Relaxed structures: Al3GaO6

The amount of Sn in Al3GaO6 was varied, by putting it in place of one Al atom (site 2 of 3) in cells of 40 and 20 atoms. In each cell the atoms and the lattice relaxed.

Sn substituting for Al (site 2 of 3) in Al3GaO6 (R3), 8.33% Sn, spin-polarized, relaxed in r2SCAN (VASP):
{"group": "R3", "cell": {"a": 9.782, "c": 13.152}, "sites": [["Al", "3a", 0, 0, 0.149], ["Al", "3a", 0, 0, 0.6467], ["Al", "9b", 0.009, 0.504, 0.1504], ["Al", "9b", 0.1666, 0.3335, 0.1861], ["Al", "9b", 0.1705, 0.8287, 0.9813], ["Ga", "3a", 0, 0, 0.3563], ["Ga", "9b", 0.0026, 0.4987, 0.3593], ["O", "9b", 0.0011, 0.153, 0.2466], ["O", "9b", 0.0083, 0.169, 0.5796], ["O", "9b", 0.0127, 0.6753, 0.5784], ["O", "9b", 0.0202, 0.841, 0.0807], ["O", "9b", 0.0245, 0.3438, 0.0847], ["O", "9b", 0.1339, 0.4551, 0.5826], ["O", "9b", 0.161, 0.6807, 0.0821], ["O", "9b", 0.1611, 0.1491, 0.7472], ["Sn", "3a", 0, 0, 0.8713]]}

Sn substituting for Al (site 2 of 3) in Al3GaO6 (R3), 16.7% Sn, spin-polarized, relaxed in r2SCAN (VASP):
20
Lattice="-4.9478 0 0 -2.4739 -4.285 0 2.4739 -1.4283 8.8109" pbc="T T T"
Al -2.474 -1.428 0.18
O -4.534 -4.214 1.135
O -1.382 -2.537 1.135
O -3.98 -1.819 1.135
Sn -2.474 -4.285 1.702
Al -4.948 -2.857 2.489
O -5.911 -4.199 3.394
O -3.304 -3.02 3.394
O -0.681 -1.351 3.394
Ga -2.474 -1.428 4.111
Al -2.474 -4.285 4.685
O -4.158 -4.395 5.564
O -1.727 -2.771 5.564
O 0.937 -1.404 5.564
Al 0 -2.857 6.325
Al -2.474 -1.428 6.804
O -0.67 -4.184 7.69
O -3.464 -2.774 7.69
O -0.814 -1.613 7.69
Ga -2.474 -4.285 8.469
